Relaxed structures: VHfNbC3

One point defect at a time was put into VHfNbC3: V vacancy; Hf vacancy. The perfect cell has 24 atoms. Its lattice was held, and the atoms relaxed.

VHfNbC3 (P3m1), relaxed in r2SCAN:
{"group": "P3m1", "cell": {"a": 3.147, "c": 7.6}, "sites": [["C", "1a", 0, 0, 0.316], ["C", "1b", "1/3", "2/3", 0.0135], ["C", "1c", "2/3", "1/3", 0.6732], ["Hf", "1b", "1/3", "2/3", 0.4899], ["Nb", "1a", 0, 0, 0.8482], ["V", "1c", "2/3", "1/3", 0.1592]]}

VHfNbC3 (P3m1), relaxed in PBEsol:
{"group": "P3m1", "cell": {"a": 3.125, "c": 7.549}, "sites": [["C", "1a", 0, 0, 0.9857], ["C", "1b", "1/3", "2/3", 0.6854], ["C", "1c", "2/3", "1/3", 0.3265], ["Hf", "1a", 0, 0, 0.51], ["Nb", "1b", "1/3", "2/3", 0.152], ["V", "1c", "2/3", "1/3", 0.8405]]}

VHfNbC3 (P3m1), relaxed in r2SCAN+SOC:
{"group": "P3m1", "cell": {"a": 3.146, "c": 7.599}, "sites": [["C", "1a", 0, 0, 0.9865], ["C", "1b", "1/3", "2/3", 0.6838], ["C", "1c", "2/3", "1/3", 0.327], ["Hf", "1a", 0, 0, 0.5101], ["Nb", "1b", "1/3", "2/3", 0.1518], ["V", "1c", "2/3", "1/3", 0.8408]]}

A neutral V vacancy in VHfNbC3 (P3m1), 24-atom cell, relaxed in r2SCAN:
{"group": "P3m1", "cell": {"a": 6.295, "c": 7.6}, "sites": [["C", "1a", 0, 0, 0.3257], ["C", "1b", "1/3", "2/3", 0.6869], ["C", "1c", "2/3", "1/3", 0.9852], ["C", "3d", 0.0017, 0.5009, 0.3272], ["C", "3d", 0.1706, 0.3411, 0.9945], ["C", "3d", 0.3503, 0.1751, 0.6843], ["Hf", "1c", "2/3", "1/3", 0.4941], ["Hf", "3d", 0.1658, 0.3316, 0.516], ["Nb", "1b", "1/3", "2/3", 0.1586], ["Nb", "3d", 0.3266, 0.1633, 0.1485], ["V", "3d", 0.5066, 0.0132, 0.8326]]}

A neutral V vacancy in VHfNbC3 (P3m1), 24-atom cell, relaxed in PBEsol:
{"group": "P3m1", "cell": {"a": 6.25, "c": 7.549}, "sites": [["C", "1a", 0, 0, 0.9855], ["C", "1b", "1/3", "2/3", 0.3254], ["C", "1c", "2/3", "1/3", 0.688], ["C", "3d", 0.1593, 0.3185, 0.6859], ["C", "3d", 0.3349, 0.1675, 0.3264], ["C", "3d", 0.5035, 0.0069, 0.9907], ["Hf", "1a", 0, 0, 0.4963], ["Hf", "3d", 0.0019, 0.501, 0.5152], ["Nb", "1c", "2/3", "1/3", 0.1598], ["Nb", "3d", 0.1693, 0.3385, 0.149], ["V", "3d", 0.3241, 0.1621, 0.8344]]}

A neutral V vacancy in VHfNbC3 (P3m1), 24-atom cell, relaxed in r2SCAN+SOC:
{"group": "P3m1", "cell": {"a": 6.292, "c": 7.599}, "sites": [["C", "1a", 0, 0, 0.985], ["C", "1b", "1/3", "2/3", 0.326], ["C", "1c", "2/3", "1/3", 0.6866], ["C", "3d", 0.1581, 0.3162, 0.6844], ["C", "3d", 0.3351, 0.1675, 0.3276], ["C", "3d", 0.5037, 0.0074, 0.9948], ["Hf", "1a", 0, 0, 0.4938], ["Hf", "3d", 0.0016, 0.5008, 0.5157], ["Nb", "1c", "2/3", "1/3", 0.1576], ["Nb", "3d", 0.1701, 0.3402, 0.1487], ["V", "3d", 0.3193, 0.1596, 0.8322]]}

A neutral Hf vacancy in VHfNbC3 (P3m1), 24-atom cell, relaxed in r2SCAN:
{"group": "P3m1", "cell": {"a": 6.295, "c": 7.6}, "sites": [["C", "1a", 0, 0, 0.6814], ["C", "1b", "1/3", "2/3", 0.9877], ["C", "1c", "2/3", "1/3", 0.3317], ["C", "3d", 0.0041, 0.5021, 0.6909], ["C", "3d", 0.1633, 0.3266, 0.3186], ["C", "3d", 0.3401, 0.17, 0.9878], ["Hf", "3d", 0.3317, 0.1658, 0.5087], ["Nb", "1a", 0, 0, 0.1362], ["Nb", "3d", 0.007, 0.5035, 0.1661], ["V", "1c", "2/3", "1/3", 0.855], ["V", "3d", 0.1782, 0.3563, 0.8273]]}

A neutral Hf vacancy in VHfNbC3 (P3m1), 24-atom cell, relaxed in PBEsol:
{"group": "P3m1", "cell": {"a": 6.25, "c": 7.549}, "sites": [["C", "1a", 0, 0, 0.9876], ["C", "1b", "1/3", "2/3", 0.3301], ["C", "1c", "2/3", "1/3", 0.684], ["C", "3d", 0.0052, 0.5026, 0.9868], ["C", "3d", 0.1647, 0.3293, 0.6907], ["C", "3d", 0.3386, 0.1693, 0.3199], ["Hf", "3d", 0.5008, 0.0015, 0.5084], ["Nb", "1c", "2/3", "1/3", 0.1399], ["Nb", "3d", 0.1639, 0.3277, 0.1637], ["V", "1b", "1/3", "2/3", 0.851], ["V", "3d", 0.3139, 0.157, 0.8297]]}

A neutral Hf vacancy in VHfNbC3 (P3m1), 24-atom cell, relaxed in r2SCAN+SOC:
{"group": "P3m1", "cell": {"a": 6.292, "c": 7.599}, "sites": [["C", "1a", 0, 0, 0.9877], ["C", "1b", "1/3", "2/3", 0.3318], ["C", "1c", "2/3", "1/3", 0.6813], ["C", "3d", 0.0067, 0.5034, 0.9878], ["C", "3d", 0.1647, 0.3295, 0.6907], ["C", "3d", 0.3401, 0.17, 0.3188], ["Hf", "3d", 0.5008, 0.0016, 0.5086], ["Nb", "1c", "2/3", "1/3", 0.1365], ["Nb", "3d", 0.1631, 0.3263, 0.1661], ["V", "1b", "1/3", "2/3", 0.8548], ["V", "3d", 0.3105, 0.1553, 0.8273]]}
